Relaxed structures: CoNiSnSi

Biaxial strain was applied to CoNiSnSi in the (001) plane. Positive strain is tensile. Indices refer to the conventional cell of the ordered crystal (P4mm). The atoms and the rest of the lattice relaxed, so that the only stress is the imposed one.

CoNiSnSi (P4mm), -0.5% biaxial strain in the (001) plane, relaxed in LDA (ABINIT):
{"group": "P4mm", "cell": {"a": 3.19, "c": 5.176}, "sites": [["Co", "1a", 0, 0, 0.6689], ["Ni", "1b", 0.5, 0.5, 0.3714], ["Si", "1b", 0.5, 0.5, 0.8009], ["Sn", "1a", 0, 0, 0.1588]]}

CoNiSnSi (P4mm), -1% biaxial strain in the (001) plane, relaxed in LDA (ABINIT) (doubtful):
{"group": "P4mm", "cell": {"a": 3.174, "c": 5.223}, "sites": [["Co", "1a", 0, 0, 0.6698], ["Ni", "1b", 0.5, 0.5, 0.3732], ["Si", "1b", 0.5, 0.5, 0.7989], ["Sn", "1a", 0, 0, 0.1581]]}

CoNiSnSi (P4mm), -1.5% biaxial strain in the (001) plane, relaxed in LDA (ABINIT):
{"group": "P4mm", "cell": {"a": 3.158, "c": 5.269}, "sites": [["Co", "1a", 0, 0, 0.6706], ["Ni", "1b", 0.5, 0.5, 0.3749], ["Si", "1b", 0.5, 0.5, 0.7971], ["Sn", "1a", 0, 0, 0.1574]]}

CoNiSnSi (P4mm), -1.5% biaxial strain in the (001) plane, other dimensions held, relaxed in LDA (ABINIT):
{"group": "P4mm", "cell": {"a": 3.158, "c": 5.136}, "sites": [["Co", "1a", 0, 0, 0.6675], ["Ni", "1b", 0.5, 0.5, 0.3719], ["Si", "1b", 0.5, 0.5, 0.8028], ["Sn", "1a", 0, 0, 0.1577]]}
